Relaxed structures: ScInN2

In ScInN2, one In atom in 8 was replaced by Fe, Zn or Ga. All runs used one cell of 32 atoms, in which the atoms and the lattice relaxed.

Fe substituting for In in ScInN2 (R-3m), 1 in 8, spin-polarized, relaxed in PBE:
{"group": "R3m", "cell": {"a": 6.508, "c": 31.617}, "sites": [["Fe", "3a", 0, 0, 0.8829], ["In", "3a", 0, 0, 0.1239], ["In", "9b", 0.0024, 0.5012, 0.8758], ["In", "9b", 0.1687, 0.3374, 0.4579], ["N", "3a", 0, 0, 0.0001], ["N", "3a", 0, 0, 0.2534], ["N", "3a", 0, 0, 0.5005], ["N", "3a", 0, 0, 0.7462], ["N", "9b", 0.0041, 0.5021, 0.5004], ["N", "9b", 0.1674, 0.3347, 0.0795], ["N", "9b", 0.1682, 0.3364, 0.3322], ["N", "9b", 0.1736, 0.3471, 0.585], ["Sc", "3a", 0, 0, 0.375], ["Sc", "3a", 0, 0, 0.626], ["Sc", "9b", 0.1668, 0.3336, 0.959], ["Sc", "9b", 0.167, 0.334, 0.7076]]}

Zn substituting for In in ScInN2 (R-3m), 1 in 8, relaxed in PBE:
{"group": "R3m", "cell": {"a": 6.512, "c": 31.651}, "sites": [["In", "3a", 0, 0, 0.8761], ["In", "9b", 0, 0.5, 0.1234], ["In", "9b", 0.0028, 0.5014, 0.8757], ["N", "3a", 0, 0, 0.0002], ["N", "3a", 0, 0, 0.2536], ["N", "3a", 0, 0, 0.5001], ["N", "3a", 0, 0, 0.7465], ["N", "9b", 0.0006, 0.5003, 0.2537], ["N", "9b", 0.0006, 0.5003, 0], ["N", "9b", 0.001, 0.5005, 0.7466], ["N", "9b", 0.167, 0.3341, 0.8331], ["Sc", "3a", 0, 0, 0.3744], ["Sc", "3a", 0, 0, 0.6262], ["Sc", "9b", 0.0002, 0.5001, 0.626], ["Sc", "9b", 0.1683, 0.3365, 0.7087], ["Zn", "3a", 0, 0, 0.1214]]}

Ga substituting for In in ScInN2 (R-3m), 1 in 8, relaxed in PBE:
{"group": "R3m", "cell": {"a": 6.507, "c": 31.567}, "sites": [["Ga", "3a", 0, 0, 0.3775], ["In", "3a", 0, 0, 0.6237], ["In", "9b", 0.0001, 0.5001, 0.3765], ["In", "9b", 0.1677, 0.3354, 0.9575], ["N", "3a", 0, 0, 0.2466], ["N", "3a", 0, 0, 0.5], ["N", "3a", 0, 0, 0.7536], ["N", "3a", 0, 0, 0.9997], ["N", "9b", 0.0004, 0.5002, 0.2468], ["N", "9b", 0.0106, 0.5053, 0.0019], ["N", "9b", 0.1678, 0.3356, 0.8328], ["N", "9b", 0.1718, 0.3437, 0.0851], ["Sc", "3a", 0, 0, 0.1257], ["Sc", "3a", 0, 0, 0.8743], ["Sc", "9b", 0.0013, 0.5007, 0.125], ["Sc", "9b", 0.1668, 0.3335, 0.2074]]}
